Relaxed structures: Cd2STe

Films of Cd2STe with (11-20) faces were cut to different thicknesses. Each has the bulk's composition, and bare surfaces. Indices refer to the conventional cell of the ordered crystal (P3m1). The in-plane lattice was held at the bulk's, and all atoms relaxed.

The (11-20) surface of Cd2STe (P3m1), 4.3 Å film, relaxed in LDA (VASP):
8
Lattice="7.0813 0 0 0 7.4538 0 0 0 15.1525" pbc="T T F"
Te 4.563 1.183 6.044
S 1.05 6.272 6.562
Cd 7.024 0.917 7.172
Cd 3.366 6.535 7.304
Cd 3.366 2.808 7.848
Cd 7.024 4.644 7.981
S 1.05 2.545 8.591
Te 4.563 4.91 9.109

The (11-20) surface of Cd2STe (P3m1), 6.5 Å film, relaxed in LDA (VASP):
12
Lattice="7.0813 0 0 0 7.4538 0 0 0 17.3051" pbc="T T F"
Te 4.489 1.484 6.164
S 0.957 6.133 6.547
Cd 3.313 6.621 6.896
Cd 6.978 0.826 7.018
Cd 3.543 2.326 8.653
S 0.99 2.422 8.653
Cd 0.339 4.916 8.653
Te 4.582 4.93 8.653
Cd 6.978 0.826 10.287
Cd 3.313 6.621 10.409
S 0.957 6.133 10.758
Te 4.489 1.484 11.141

The (11-20) surface of Cd2STe (P3m1), 8.6 Å film, relaxed in LDA (VASP):
16
Lattice="7.0813 0 0 0 7.4538 0 0 0 19.4576" pbc="T T F"
Te 4.496 1.396 5.998
S 0.945 6.203 6.663
Cd 3.303 6.664 7.048
Cd 6.901 0.869 7.139
Cd 3.488 2.381 8.37
S 0.977 2.46 8.673
Cd 0.278 4.917 8.667
Te 4.538 4.926 8.762
Te 4.538 1.199 10.696
Cd 0.278 1.19 10.791
S 0.977 6.187 10.784
Cd 3.488 6.108 11.087
Cd 6.901 4.596 12.319
Cd 3.303 2.937 12.409
S 0.945 2.476 12.795
Te 4.496 5.123 13.46
